Relaxed structures: NpAsTe

In NpAsTe, every Np atom was replaced by Pa, U or Pu. Each began in the structure of NpAsTe, and the atoms and the lattice relaxed within its symmetry.

PaAsTe (P4/nmm), relaxed in LDA (our DFT code):
{"group": "P4/nmm", "origin": 2, "cell": {"a": 4.145, "c": 8.354}, "sites": [["As", "2a", 0.25, 0.75, 0], ["Pa", "2c", 0.25, 0.25, 0.758], ["Te", "2c", 0.25, 0.25, 0.3684]]}

PaAsTe (P4/nmm), relaxed in r2SCAN (VASP):
{"group": "P4/nmm", "origin": 2, "cell": {"a": 4.321, "c": 8.299}, "sites": [["As", "2a", 0.25, 0.75, 0], ["Pa", "2c", 0.25, 0.25, 0.7696], ["Te", "2c", 0.25, 0.25, 0.3705]]}

UAsTe (P4/nmm), spin-polarized, relaxed in PBEsol (our DFT code):
{"group": "P4/nmm", "origin": 2, "cell": {"a": 4.077, "c": 8.617}, "sites": [["As", "2a", 0.25, 0.75, 0], ["Te", "2c", 0.25, 0.25, 0.37], ["U", "2c", 0.25, 0.25, 0.7525]]}

UAsTe (P4/nmm), spin-polarized, relaxed in LDA (our DFT code):
{"group": "P4/nmm", "origin": 2, "cell": {"a": 4.066, "c": 8.47}, "sites": [["As", "2a", 0.25, 0.75, 0], ["Te", "2c", 0.25, 0.25, 0.3689], ["U", "2c", 0.25, 0.25, 0.752]]}

PuAsTe (P4/nmm), spin-polarized, relaxed in LDA (our DFT code):
{"group": "P4/nmm", "origin": 2, "cell": {"a": 4.043, "c": 8.539}, "sites": [["As", "2a", 0.25, 0.75, 0], ["Pu", "2c", 0.25, 0.25, 0.747], ["Te", "2c", 0.25, 0.25, 0.3676]]}

PuAsTe (P4/nmm), spin-polarized, relaxed in r2SCAN (VASP):
{"group": "P4/nmm", "origin": 2, "cell": {"a": 4.137, "c": 9.014}, "sites": [["As", "2a", 0.25, 0.75, 0], ["Pu", "2c", 0.25, 0.25, 0.7475], ["Te", "2c", 0.25, 0.25, 0.3742]]}
